Crystal record: In4Al3P2Sb5 (R3m)

This crystal was derived from In4Al3As2Sb5 (R3m; itself made from InSb by substitution) by replacing As by P.

How was it computed?
r2SCAN: meta-GGA DFT, gave the structure
PBEsol: plane-wave DFT, relaxed for itself
r2SCAN0+SOC: hybrid DFT, relaxed for itself
MACE-MPA-0: machine-learned potential, relaxed for itself

Computing times, on virtual CPUs of a shared AMD EPYC server
Method | k-points | One run
r2SCAN | 8×8×8 | 2.9 min on 2 CPUs
PBEsol | 8×8×8 | 2.1 min on 2 CPUs
r2SCAN+rVV10 | 8×8×8 | 1.8 min on 8 CPUs
r2SCAN0+SOC | 4×4×4 | 6.8 min on 16 CPUs
HSE06 | 8×8×8 | 2.3 min on 16 CPUs
MACE-MPA-0 | n/a | under 1 s on 1 CPU
One run is the wall time to compute the 14-atom cell from scratch, at fixed geometry with those k-points, plus any analysis of its bands, orbitals and charges, which differs between methods. Semilocal runs correct the energies, forces and stresses of r2SCAN0+SOC for a coarse k-mesh, and a single run's time leaves them out.

The formation energy's elemental references include orthorhombic P. r2SCAN0 is a global hybrid on r2SCAN.

Where are the atoms?
Trigonal, R3m (No. 160, hexagonal axes), with a = 4.382 Å, c = 75.525 Å
Al 3a (0, 0, 0.1464), 3a (0, 0, 0.8604), 3a (0, 0, 0.5667)
P 3a (0, 0, 0.0353), 3a (0, 0, 0.8919)
In 3a (0, 0, 0.0015), 3a (0, 0, 0.7121), 3a (0, 0, 0.4308), 3a (0, 0, 0.2831)
Sb 3a (0, 0, 0.7496), 3a (0, 0, 0.4682), 3a (0, 0, 0.1818), 3a (0, 0, 0.6019), 3a (0, 0, 0.3202)

What does the calculation predict?
Property | Method and value
Formation energy (eV/atom) | r2SCAN gives −0.254, PBEsol gives −0.101, MACE-MPA-0 gives −0.139
Volume per atom (Å³) | r2SCAN gives 29.90, PBEsol gives 29.50, r2SCAN0+SOC gives 29.30, MACE-MPA-0 gives 30.36
Bulk modulus (GPa) | MACE-MPA-0 gives 48
Highest TO phonon at Γ (cm⁻¹) | r2SCAN gives 416, PBEsol gives 408, MACE-MPA-0 gives 373

It has no band gap in r2SCAN.

What is known of its stability?
At 0 K, r2SCAN finds no imaginary vibration at the zone centre.